ScBr2I (P63/mmc)

ScBr2I was built from TlBr2I (P63/mmc) by replacing Tl by Ga, then replacing Ga by Sc.

r2SCAN: meta-GGA DFT (VASP), gave the structure
HSE06: hybrid DFT (VASP), at the r2SCAN geometry
PBEsol: plane-wave DFT (VASP), relaxed for itself
PET-OMat-S: machine-learned potential, relaxed for itself

Computing times, on virtual CPUs of a shared Intel Xeon server
Method | k-points | One run
r2SCAN (VASP) | 10×10×2 | not given
r2SCAN (GPAW) | 10×10×2 | 3.7 min on 6 CPUs
PBEsol (VASP) | 10×10×2 | not given
M11-L (VASP) | 10×10×2 | not given
TASK (VASP) | 10×10×2 | not given
HSE06 (VASP) | 10×10×2 | not given
PET-OMat-S | n/a | under 1 s on 1 CPU
One run is the wall time to compute the 8-atom cell from scratch, at fixed geometry with those k-points, plus any analysis of its bands, orbitals and charges, which differs between methods. HSE06 (VASP) takes its exact exchange from every second k-point along each axis.

The cell's proportions changed by 61% as it relaxed. A machine-learned potential finds that this structure, once disturbed, distorts and gains at least 20 meV per atom. The formation energy's elemental references include the Br2 molecule and the I2 molecule. HSE06 tends to make a metal's bands too wide and its moments too large, so a GGA is often nearer to measurement. The density of states is a broadened average over interpolated bands, and can be 20% or more from the value at the Fermi level itself.

{"space_group": "P63/mmc (No. 194)", "abc_angstrom": [3.708, 3.708, 22.068], "angles": [90, 90, 120], "sites": [["Br", "4f", 0.3333, 0.6667, 0.0749], ["I", "2c", 0.3333, 0.6667, 0.25], ["Sc", "2a", 0, 0, 0]]}

At 0 K, PET-OMat-S finds a vibration that is very soft or unstable.

Formation energy (eV/atom): r2SCAN gives −1.411, PBEsol gives −1.340, PET-OMat-S gives −1.267
Volume per atom (Å³): r2SCAN gives 32.85, PBEsol gives 30.80, PET-OMat-S gives 33.68
Density of states at E_F (states/eV per atom): r2SCAN gives 0.75, HSE06 gives 0.49, PBEsol gives 0.67

It has no band gap in r2SCAN, and the states at the Fermi level are mainly Sc d and I p. It has none in HSE06 either. M11-L in the program VASP disagrees on the density of states at E_F, giving 1.00 states/eV per atom.